Monoclinic CdPb2I6 from first principles

CdPb2I6 was built from MgPb2I6 (C2/m) by replacing Mg by Cd.

Structure relaxed by r2SCAN+rVV10 in our DFT code. Also run on that structure: the hybrid HSE06 (VASP) and PBEsol+SOC (VASP). Relaxed separately: rVV10 (our DFT code).

Computing times, on virtual CPUs of a shared AMD EPYC server
Method | k-points | One run
r2SCAN+rVV10 (our DFT code) | 5×5×2 | 50 s on 2 CPUs
r2SCAN+rVV10 (VASP) | 5×5×2 | not given
rVV10 (our DFT code) | 5×5×2 | 51 s on 1 CPU
PBEsol+SOC (VASP) | 5×5×2 | not given
MS0 (VASP) | 5×5×2 | not given
mBJ (VASP) | 5×5×2 | not given
HISS (our DFT code) | 3×3×1 | 75 s on 1 CPU
HSE06 (VASP) | 3×3×1 | not given
One run is the wall time to compute the 9-atom cell from scratch, at fixed geometry with those k-points, plus any analysis of its bands, orbitals and charges, which differs between methods.

The formation energy's elemental references include the I2 molecule.

The crystal is monoclinic (C2/m). Its primitive cell in extended XYZ format, in Å:
9
Lattice="-4.4289 0 0 2.2145 1.7935 -7.885 0 -10.4823 0.1029" pbc="T T T"
Cd 0 0 0
I -2.214 -5.69 -7.532
I 0 -2.999 -0.25
I -2.214 -6.106 -2.885
I 0 -2.583 -4.897
I -2.214 0.286 -2.068
I 0 -8.974 -5.714
Pb -2.214 -2.874 -2.58
Pb 0 -5.815 -5.202

Cd has 6 I at 3.01 to 3.04 Å; Pb has 6 I at 3.20 to 3.25 Å.

At 0 K, r2SCAN+rVV10 finds no imaginary vibration at the zone centre.

Property | Method and value
Band gap (eV) | r2SCAN+rVV10 gives 2.34, HSE06 gives 2.77, rVV10 gives 1.66, PBEsol+SOC gives 1.75
Formation energy (eV/atom) | r2SCAN+rVV10 gives −0.987, rVV10 gives −0.955
Volume per atom (Å³) | r2SCAN+rVV10 gives 40.58, rVV10 gives 41.07
Bulk modulus (GPa) | rVV10 gives 17
Harmonic-mean electron mass (m_e) | r2SCAN+rVV10 gives 0.408, rVV10 gives 0.352
Harmonic-mean hole mass (m_e) | r2SCAN+rVV10 gives 0.81, rVV10 gives 0.81
Shear modulus (GPa) | rVV10 gives 7

In r2SCAN+rVV10 the gap is indirect; the valence edge is mainly I p; the conduction edge is mainly Cd s and I p. mBJ in the program VASP disagrees on the harmonic-mean electron mass, giving 0.566 m_e.